Relaxed structures: Si2CGe

One point defect at a time was put into Si2CGe: O interstitial; Li interstitial. The perfect cell has 32 atoms. Its lattice was held, and the atoms relaxed.

Si2CGe (P3m1), relaxed in PBE (VASP):
{"group": "P3m1", "cell": {"a": 3.486, "c": 11.801}, "sites": [["C", "1a", 0, 0, 0.7729], ["C", "1b", "1/3", "2/3", 0.9813], ["Ge", "1b", "1/3", "2/3", 0.5245], ["Ge", "1c", "2/3", "1/3", 0.2336], ["Si", "1a", 0, 0, 0.935], ["Si", "1b", "1/3", "2/3", 0.1426], ["Si", "1b", "1/3", "2/3", 0.7281], ["Si", "1c", "2/3", "1/3", 0.4341]]}

A neutral O interstitial in Si2CGe (P3m1), 32-atom cell, relaxed in PBE (VASP):
33
Lattice="6.9713 0 0 -3.4857 6.0374 0 0 0 11.8008" pbc="T T T"
Si -0.134 2.049 1.665
Si 3.588 2.104 1.683
Si 1.719 4.937 1.66
Si -1.757 5.555 1.845
Ge -0.165 4.114 2.66
Ge 3.611 4.158 2.689
Ge 5.199 0.894 2.768
Ge 1.729 1.512 2.915
Si -0.007 4.02 5.042
Si 5.204 0.98 5.128
Si 3.475 4.048 5.07
Si 1.73 1.015 5.192
Ge -0.036 2.029 6.175
Ge 3.483 2.045 6.177
Ge -1.737 4.993 6.175
Ge 1.718 4.998 6.185
Si -0.014 1.959 8.556
Si 3.461 1.968 8.554
Si -1.758 4.978 8.585
Si 1.723 4.991 8.598
C 5.201 2.893 9.083
C 1.723 2.979 9.118
C -0.021 6.011 9.13
C 3.471 5.982 9.113
Si 5.255 2.664 10.946
Si 6.949 0.03 11.033
Si 3.498 0.148 11.046
Si 1.728 3.012 11.044
C -0.019 1.88 11.568
C 3.522 2.025 11.577
O -1.338 4.114 11.609
C 1.726 5.073 11.567
C -1.729 5.494 11.73

A neutral Li interstitial in Si2CGe (P3m1), 32-atom cell, relaxed in PBE (VASP):
{"group": "P3m1", "cell": {"a": 6.971, "c": 11.801}, "sites": [["C", "1a", 0, 0, 0.9731], ["C", "1b", "1/3", "2/3", 0.7731], ["C", "3d", 0.3371, 0.1686, 0.7731], ["C", "3d", 0.5001, 0.0003, 0.9818], ["Ge", "1a", 0, 0, 0.5406], ["Ge", "1c", "2/3", "1/3", 0.2351], ["Ge", "3d", 0.0038, 0.5019, 0.5206], ["Ge", "3d", 0.1603, 0.3206, 0.2306], ["Li", "1b", "1/3", "2/3", 0.3405], ["Si", "1a", 0, 0, 0.1313], ["Si", "1a", 0, 0, 0.7413], ["Si", "1b", "1/3", "2/3", 0.9351], ["Si", "1c", "2/3", "1/3", 0.4338], ["Si", "3d", 0.0007, 0.5004, 0.7274], ["Si", "3d", 0.1562, 0.3124, 0.4344], ["Si", "3d", 0.3386, 0.1693, 0.9346], ["Si", "3d", 0.5004, 0.0007, 0.1434]]}
